Ba3NiAgHg9 (Pmm2)

The starting structure is that of Ba3Hg10Zn (Pmm2), with Zn replaced by Ni, and the Hg on one of its sites replaced by Ag.

Method
VASP relaxed the atoms and the lattice in PBE, with PBE PAW potentials (Ni_pv, Ag, Ba_sv_GW, Hg), a 520 eV cutoff, Gaussian smearing of 0.1 eV and 4×2×4 k-points along the computed cell's own vectors. The spins are collinear and spin–orbit coupling is left out, so no moment has an orbital part. An atom's moment is the part within a sphere round it, so the atoms' moments needn't add up to the cell's.

Computing times, on virtual CPUs of a shared Intel Xeon server
Method | k-points | Work | Runs | Total CPU time
PBE (VASP) | 4×2×4 | 1 cell of 28 atoms, relaxed | 4 | 20 h
A total includes any relaxation, mostly from another method's geometry, and further runs for band edges, spin states, other properties or references, whose cells and meshes can differ.

The PBE formation energy is against the pure elements, each relaxed by the same method, and has no fitted corrections. In a test on known compounds, such values lay typically 0.05 eV per atom from measured enthalpies, and over 0.18 in one case of ten. It doesn't show whether the crystal is stable against other compounds.

Structure
The crystal is orthorhombic, Pmm2 (No. 25), with a = 7.442 Å, b = 17.363 Å, c = 6.191 Å. These and the sites are of the conventional cell, and the computed one has 28 atoms.

Element | Site | Position | Spin moment in PBE (μB)
Ni | 2g | 0, 0.0739, 0.0451 | 0.00
Ag | 2g | 0, 0.1885, 0.7486 | 0.00
Ba | 1d | 1/2, 1/2, 0.4689 | 0.00
Ba | 1a | 0, 0, 0.5614 | 0.00
Ba | 2h | 1/2, 0.1737, 0.8092 | 0.00
Ba | 2g | 0, 0.3248, 0.1648 | 0.00
Hg | 2h | 1/2, 0.2818, 0.3378 | 0.00
Hg | 4i | 0.2111, 0.3363, 0.6564 | 0.00
Hg | 4i | 0.2246, 0.1526, 0.3025 | 0.00
Hg | 2f | 0.2013, 1/2, 0.9855 | 0.00
Hg | 2e | 0.3061, 0, 0.0117 | 0.00
Hg | 1c | 1/2, 0, 0.4856 | 0.00
Hg | 1b | 0, 1/2, 0.5014 | 0.00
Hg | 2h | 1/2, 0.3827, 0.9708 | 0.00

Results
Property | Method and value
Net spin moment of the 28-atom cell | PBE gives 0.00 μB
Formation energy | PBE gives −0.314 eV/atom
Volume | PBE gives 28.57 Å³ per atom

In PBE the state given has no atom with a moment of 0.1 μB or more, and no gap or one of under 0.1 eV. Its spins started with sizes of 1.5 μB on Ni. The crystal was first relaxed from a start with parallel spins, and one other pattern of signs was then tried at that geometry. That ended with much the same moments as the first. An order that wasn't tried may lie lower. The relaxation kept the symmetry of the atoms and their starting spins. Any distortions of under 0.02 Å were then averaged out.